Computed properties of MnSbO3 (C2/c)

The starting structure is that of BiMnO3 (C2/c), with Bi replaced by Sb.

Structure relaxed by PBE in the program Quantum ESPRESSO. Relaxed separately: local-orbital PBEsol+U (SIESTA; U = 4 eV on Mn 3d).

Computing times, on virtual CPUs of a shared server
Method | k-points | One run
PBE (Quantum ESPRESSO) | 4×4×2 | 7.3 min on 8 CPUs
PBEsol+U (SIESTA) | 4×4×2 | not given
r2SCAN (VASP) | 4×4×2 | not given
HSE06 (VASP) | 2×2×1 | not given
One run is the wall time to compute the 20-atom cell from scratch, at fixed geometry with those k-points, plus any analysis of its bands, orbitals and charges, which differs between methods.

The formation energy's elemental references include antiferromagnetic fcc Mn. The spins were started parallel.

{"space_group": "C2/c (No. 15)", "abc_angstrom": [9.504, 5.79, 9.871], "angles": [90, 107.92, 90], "sites": [["O", "8f", 0.0984, 0.1712, 0.595], ["O", "8f", 0.3505, 0.0596, 0.1449], ["O", "8f", 0.1444, 0.0441, 0.3394], ["Mn", "4e", 0, 0.2254, 0.75], ["Mn", "4d", 0.25, 0.75, 0], ["Sb", "8f", 0.1446, 0.1786, 0.1425]]}

Mn has 6 O at 1.93 to 2.31 Å; Sb has 3 O at 2.07 to 2.09 Å.

Method | Band gap (eV) | Formation energy (eV/atom) | Spin moment per atom (μB) | Volume per atom (Å³)
PBE | 0.00 | −1.390 | 0.80 | 12.92
PBEsol+U | 0.20 | n/a | 0.80 | 12.29

It has no band gap in PBE.